Relaxed structures: SnSi8C

In SnSi8C, every Sn atom was replaced by Ge or Pb. Each began in the structure of SnSi8C, and the atoms and the lattice relaxed within its symmetry.

SnSi8C (R3m), relaxed in BEEF-vdW (VASP):
{"group": "R3m", "cell": {"a": 3.806, "c": 47.245}, "sites": [["C", "3a", 0, 0, 0.0516], ["Si", "3a", 0, 0, 0.0921], ["Si", "3a", 0, 0, 0.2573], ["Si", "3a", 0, 0, 0.3069], ["Si", "3a", 0, 0, 0.443], ["Si", "3a", 0, 0, 0.493], ["Si", "3a", 0, 0, 0.6572], ["Si", "3a", 0, 0, 0.7071], ["Si", "3a", 0, 0, 0.8433], ["Sn", "3a", 0, 0, 0.8985]]}

GeSi8C (R3m), relaxed in BEEF-vdW (VASP):
{"group": "R3m", "cell": {"a": 3.749, "c": 46.131}, "sites": [["C", "3a", 0, 0, 0.9485], ["Ge", "3a", 0, 0, 0.1003], ["Si", "3a", 0, 0, 0.1526], ["Si", "3a", 0, 0, 0.2941], ["Si", "3a", 0, 0, 0.3451], ["Si", "3a", 0, 0, 0.5039], ["Si", "3a", 0, 0, 0.555], ["Si", "3a", 0, 0, 0.6964], ["Si", "3a", 0, 0, 0.7474], ["Si", "3a", 0, 0, 0.9068]]}

PbSi8C (R3m), unstable to distortion according to a learned potential, relaxed in PBEsol (our DFT code):
{"group": "R3m", "cell": {"a": 3.764, "c": 47.597}, "sites": [["C", "3a", 0, 0, 0.0515], ["Pb", "3a", 0, 0, 0.8973], ["Si", "3a", 0, 0, 0.0915], ["Si", "3a", 0, 0, 0.2593], ["Si", "3a", 0, 0, 0.3082], ["Si", "3a", 0, 0, 0.4423], ["Si", "3a", 0, 0, 0.4916], ["Si", "3a", 0, 0, 0.6587], ["Si", "3a", 0, 0, 0.708], ["Si", "3a", 0, 0, 0.8417]]}

PbSi8C (R3m), unstable to distortion according to a learned potential, relaxed in BEEF-vdW (VASP):
{"group": "R3m", "cell": {"a": 3.818, "c": 47.764}, "sites": [["C", "3a", 0, 0, 0.0517], ["Pb", "3a", 0, 0, 0.8979], ["Si", "3a", 0, 0, 0.0918], ["Si", "3a", 0, 0, 0.2591], ["Si", "3a", 0, 0, 0.3081], ["Si", "3a", 0, 0, 0.4423], ["Si", "3a", 0, 0, 0.4917], ["Si", "3a", 0, 0, 0.6582], ["Si", "3a", 0, 0, 0.7076], ["Si", "3a", 0, 0, 0.8415]]}

GeSi8C (R3m), held on the lattice of SnSi8C, relaxed in BEEF-vdW (VASP):
{"group": "R3m", "cell": {"a": 3.806, "c": 47.243}, "sites": [["C", "3a", 0, 0, 0.948], ["Ge", "3a", 0, 0, 0.1003], ["Si", "3a", 0, 0, 0.1528], ["Si", "3a", 0, 0, 0.2941], ["Si", "3a", 0, 0, 0.3451], ["Si", "3a", 0, 0, 0.504], ["Si", "3a", 0, 0, 0.5551], ["Si", "3a", 0, 0, 0.6964], ["Si", "3a", 0, 0, 0.7474], ["Si", "3a", 0, 0, 0.9068]]}
